Relaxed structures: Ba3Nb2TiO9

One point defect at a time was put into Ba3Nb2TiO9: Nb vacancy; Ba vacancy (site 1 of 2). The perfect cell has 30 atoms. Its lattice was held, and the atoms relaxed.

A neutral Nb vacancy in Ba3Nb2TiO9 (P-3m1), 30-atom cell, relaxed in r2SCAN:
29
Lattice="5.7504 0 0 -2.8752 4.98 0 0 0 14.093" pbc="T T T"
Nb 2.875 1.66 1.219
O 1.459 0.843 2.214
O 4.291 0.843 2.214
O 2.875 3.295 2.214
Ba 0 3.32 2.551
Ti 0 0 3.554
O 0 1.541 4.507
O -1.54 4.209 4.507
O 1.54 4.209 4.507
Ba 2.875 1.66 4.838
Ba 0 0 6.848
O 2.875 0.078 7.237
O 1.505 2.451 7.237
O 4.245 2.451 7.237
Nb 2.875 1.66 8.183
Ba 0 3.32 9.241
O 1.401 0.809 9.567
O 4.349 0.809 9.567
O 2.875 3.362 9.567
Ti 0 0 10.473
Ba 2.875 1.66 11.731
O 0 1.673 11.813
O -1.426 4.143 11.813
O 1.426 4.143 11.813
Nb 0 3.32 12.847
Ba 0 0 14.073
O -1.437 2.49 14.057
O 1.437 2.49 14.057
O 0 4.979 14.057

A neutral Nb vacancy in Ba3Nb2TiO9 (P-3m1), 30-atom cell, relaxed in PBEsol:
29
Lattice="5.7123 0 0 -2.8561 4.947 0 0 0 14.0008" pbc="T T T"
Nb 2.856 1.649 1.213
O 1.441 0.832 2.204
O 4.271 0.832 2.204
O 2.856 3.283 2.204
Ba 0 3.298 2.555
Ti 0 0 3.537
O 0 1.542 4.491
O -1.521 4.176 4.491
O 1.521 4.176 4.491
Ba 2.856 1.649 4.811
Ba 0 0 6.798
O 2.856 0.065 7.177
O 1.484 2.441 7.177
O 4.228 2.441 7.177
Nb 2.856 1.649 8.128
Ba 0 3.298 9.167
O 1.401 0.809 9.5
O 4.312 0.809 9.5
O 2.856 3.33 9.5
Ti 0 0 10.41
Ba 2.856 1.649 11.649
O 0 1.653 11.73
O -1.425 4.121 11.73
O 1.425 4.121 11.73
Nb 0 3.298 12.764
Ba 0 0 13.984
O 2.856 0.001 13.963
O 1.429 2.473 13.963
O 4.283 2.473 13.963

A neutral Ba vacancy (site 1 of 2) in Ba3Nb2TiO9 (P-3m1), 30-atom cell, relaxed in r2SCAN:
{"group": "P-3m1", "cell": {"a": 5.75, "c": 14.093}, "sites": [["Ba", "1b", 0, 0, 0.5], ["Ba", "2d", "1/3", "2/3", 0.1605], ["Ba", "2d", "1/3", "2/3", 0.6699], ["Nb", "2d", "1/3", "2/3", 0.4102], ["Nb", "2d", "1/3", "2/3", 0.921], ["O", "3e", 0, 0.5, 0], ["O", "3f", 0, 0.5, 0.5], ["O", "6i", 0.1672, 0.3343, 0.8302], ["O", "6i", 0.1689, 0.3377, 0.3344], ["Ti", "2c", 0, 0, 0.2353]]}

A neutral Ba vacancy (site 1 of 2) in Ba3Nb2TiO9 (P-3m1), 30-atom cell, relaxed in PBEsol:
{"group": "P-3m1", "cell": {"a": 5.712, "c": 14.001}, "sites": [["Ba", "1b", 0, 0, 0.5], ["Ba", "2d", "1/3", "2/3", 0.1604], ["Ba", "2d", "1/3", "2/3", 0.6703], ["Nb", "2d", "1/3", "2/3", 0.4107], ["Nb", "2d", "1/3", "2/3", 0.92], ["O", "3e", 0, 0.5, 0], ["O", "3f", 0, 0.5, 0.5], ["O", "6i", 0.1676, 0.3353, 0.3339], ["O", "6i", 0.1678, 0.3355, 0.8299], ["Ti", "2c", 0, 0, 0.2377]]}
